Ag2Ga2STe3 (C2)

The starting structure is a calculated one, made by putting other elements into a structure from the Materials Project or the Crystallography Open Database and relaxing it with the learned potential PET-OMat.

Structure relaxed by HSE06 in our DFT code. Relaxed separately: r2SCAN (our DFT code) and the hybrid HISS+SOC (our DFT code).

Computing times, on virtual CPUs of a shared AMD EPYC server
Method | k-points | One run
HSE06 (our DFT code) | 3×3×3 | 2.2 min on 1 CPU
r2SCAN (our DFT code) | 5×5×5 | 2.3 min on 1 CPU
rSCAN (VASP) | 5×5×5 | not given
mTASK (VASP) | 5×5×5 | not given
HISS+SOC (our DFT code) | 3×3×3 | 3.7 min on 8 CPUs
One run is the wall time to compute the 8-atom cell from scratch, at fixed geometry with those k-points, plus any analysis of its bands, orbitals and charges, which differs between methods. Semilocal runs correct the energies, forces and stresses of HSE06 (our DFT code) and HISS+SOC (our DFT code) for a coarse k-mesh, and a single run's time leaves them out.

The formation energy's elemental references include the S8 molecule. HISS is a doubly range-separated hybrid on PBE, with exact exchange only at middle range. The HSE06 k-mesh is coarse, which can put its gap about 0.05 eV off.

The crystal is monoclinic (C2). Its primitive cell in POSCAR format:
Ag2Ga2STe3
1.0
6.5279 -3.1499 0.0006
6.5279 3.1499 0.0006
-2.753 0 5.5178
S Ga Ag Te
1 2 2 3
Direct
0.7341 0.2659 0.5
0.6573 0.5811 0.3856
0.4189 0.3427 0.6144
0.1143 0.1131 0.8408
0.8869 0.8857 0.1592
0.3034 0.6966 0
0.0287 0.4706 0.266
0.5294 0.9713 0.734

At 0 K, HSE06 finds no imaginary vibration at the zone centre.

Band gap (eV): HSE06 gives 1.37, r2SCAN gives 0.90, HISS+SOC gives 1.68
Formation energy (eV/atom): HSE06 gives −0.441, r2SCAN gives −0.398
Volume per atom (Å³): HSE06 gives 28.37, r2SCAN gives 28.14, HISS+SOC gives 27.97
Bulk modulus (GPa): HISS+SOC gives 51
Harmonic-mean electron mass (m_e): r2SCAN gives 0.103, HISS+SOC gives 0.136
Harmonic-mean hole mass (m_e): r2SCAN gives 0.23, HISS+SOC gives 0.25

In HSE06 the gap is direct. PBEsol in our DFT code disagrees on the band gap, giving 0.38 eV. Local-orbital WC in the program SIESTA disagrees on the formation energy, giving −0.252 eV/atom.